Relaxed structures: CsGaCl3

The crystal structure of CsGaCl3 was changed from Pm-3m to P1 or Fm-3m. The composition was held, and the atoms and the lattice relaxed within each structure's symmetry.

CsGaCl3 (Pm-3m), started as Pm-3m, unstable to distortion according to a learned potential, relaxed in LDA (VASP):
{"group": "Pm-3m", "cell": {"a": 5.019}, "sites": [["Cl", "3c", 0, 0.5, 0.5], ["Cs", "1a", 0, 0, 0], ["Ga", "1b", 0.5, 0.5, 0.5]]}

CsGaCl3 (Fm-3m), relaxed in PBEsol (GPAW):
{"group": "Fm-3m", "cell": {"a": 10.345}, "sites": [["Cl", "24e", 0, 0, 0.2315], ["Cs", "8c", 0.25, 0.25, 0.25], ["Ga", "4a", 0, 0, 0], ["Ga", "4b", 0, 0, 0.5]]}

CsGaCl3 (Fm-3m), relaxed in LDA (VASP):
{"group": "Fm-3m", "cell": {"a": 10.168}, "sites": [["Cl", "24e", 0, 0, 0.2326], ["Cs", "8c", 0.25, 0.25, 0.25], ["Ga", "4a", 0, 0, 0], ["Ga", "4b", 0, 0, 0.5]]}
